Relaxed structures: WMoO6

In WMoO6, every O atom was replaced by S or Se. Each began in the structure of WMoO6, and the atoms and the lattice relaxed within its symmetry.

WMoO6 (P21), relaxed in PBEsol (VASP):
{"group": "P2_1", "cell": {"a": 3.89, "b": 7.52, "c": 7.628, "beta": 90.04}, "sites": [["Mo", "2a", 0.0653, 0.7318, 0.5259], ["O", "2a", 0.0009, 0.0039, 0.9889], ["O", "2a", 0.0058, 0.2648, 0.7402], ["O", "2a", 0.0064, 0.742, 0.757], ["O", "2a", 0.0067, 0.5, 0.4911], ["O", "2a", 0.4889, 0.7549, 0.0095], ["O", "2a", 0.4901, 0.25, 0.4899], ["W", "2a", 0.0526, 0.2527, 0.9738]]}
